Sr2PdPtP2 (Pc)

Sr2PdPtP2 was derived from SrPtAs (I41md) by replacing 50% of the Pt by Pd in an ordered pattern, then replacing As by P.

Method
r2SCAN: meta-GGA DFT (our DFT code), gave the structure
PBEsol: plane-wave DFT (our DFT code), relaxed for itself
MACE-MPA-0: machine-learned potential, relaxed for itself
SOGGA: plane-wave DFT (VASP), relaxed for itself

Computing times, on virtual CPUs of a shared AMD EPYC server
Method | k-points | One run
r2SCAN (our DFT code) | 5×5×4 | 2 min on 1 CPU
PBEsol (our DFT code) | 5×5×4 | 83 s on 1 CPU
SOGGA (VASP) | 5×5×4 | not given
r2SCAN+D3(BJ)-ATM (our DFT code) | 5×5×4 | 84 s on 1 CPU
MACE-MPA-0 | n/a | under 1 s on 1 CPU
One run is the wall time to compute the 12-atom cell from scratch, at fixed geometry with those k-points, plus any analysis of its bands, orbitals and charges, which differs between methods.

The formation energy's elemental references include orthorhombic P. SOGGA is a GGA for solids, which keeps the gradient expansion to second order. The density of states is a broadened average over interpolated bands, and can be 20% or more from the value at the Fermi level itself.

Structure
Monoclinic, Pc (No. 7), with a = 5.992 Å, b = 5.993 Å, c = 7.799 Å, β = 112.5°
P 2a (0.923, 0.121, 0.838), 2a (0.413, 0.371, 0.333)
Sr 2a (0.998, 0.378, 0.499), 2a (0.501, 0.127, 0.999)
Pd 2a (0.585, 0.628, 0.170)
Pt 2a (0.084, 0.122, 0.169)

Properties
Formation energy (eV/atom): r2SCAN gives −1.174, PBEsol gives −1.073, MACE-MPA-0 gives −1.065, SOGGA gives −1.024
Volume per atom (Å³): r2SCAN gives 21.56, PBEsol gives 20.95, MACE-MPA-0 gives 21.94, SOGGA gives 20.75
Bulk modulus (GPa): PBEsol gives 92, MACE-MPA-0 gives 78
Density of states within 0.4 eV of E_F (states/eV per atom): r2SCAN gives 0.41, PBEsol gives 0.43, SOGGA gives 0.42
Shear modulus (GPa): PBEsol gives 42, MACE-MPA-0 gives 35
Debye temperature from elasticity (K): PBEsol gives 292, MACE-MPA-0 gives 270
Highest phonon at Γ (cm⁻¹): r2SCAN gives 328, PBEsol gives 336, MACE-MPA-0 gives 276

It has no band gap in r2SCAN.

Stability
At 0 K, r2SCAN finds no imaginary vibration at the zone centre.